Relaxed structures: ZrMo2O8

In ZrMo2O8, a fraction x of the Mo atoms was replaced by W. Every composition used one cell of 11 atoms with 2 of these sites, and the atoms and the lattice relaxed.

ZrMo2O8 (C2/m), relaxed in PBEsol (VASP) (doubtful):
{"group": "C2/m", "cell": {"a": 9.807, "b": 5.985, "c": 6.218, "beta": 97.95}, "sites": [["Mo", "4i", 0.1345, 0.5, 0.704], ["O", "4i", 0.1158, 0.5, 0.423], ["O", "4i", 0.1844, 0, 0.2125], ["O", "8j", 0.0798, 0.2451, 0.8183], ["Zr", "2a", 0, 0, 0]]}

ZrMo2O8 (C2/m), relaxed in OFR2 (VASP) (doubtful: it relaxed to a cell whose proportions differ from the given one's by over 8%):
{"group": "C2/m", "cell": {"a": 9.69, "b": 6.027, "c": 5.558, "beta": 95.47}, "sites": [["Mo", "4i", 0.1488, 0.5, 0.6868], ["O", "4i", 0.1088, 0.5, 0.3762], ["O", "4i", 0.166, 0, 0.272], ["O", "8j", 0.1031, 0.2436, 0.8252], ["Zr", "2a", 0, 0, 0]]}

ZrMoWO8 (Cm), relaxed in OFR2 (VASP) (doubtful: it relaxed to a cell whose proportions differ from the given one's by over 8%):
{"group": "Cm", "cell": {"a": 9.596, "b": 6.063, "c": 5.589, "beta": 96.03}, "sites": [["Mo", "2a", 0.1456, 0.5, 0.6868], ["O", "2a", 0.1003, 0.5, 0.3743], ["O", "2a", 0.169, 0, 0.268], ["O", "2a", 0.3326, 0.5, 0.7229], ["O", "2a", 0.3917, 0, 0.631], ["O", "4b", 0.1042, 0.2458, 0.828], ["O", "4b", 0.3967, 0.261, 0.1734], ["W", "2a", 0.3585, 0, 0.3142], ["Zr", "2a", 0.0004, 0, 0.0002]]}
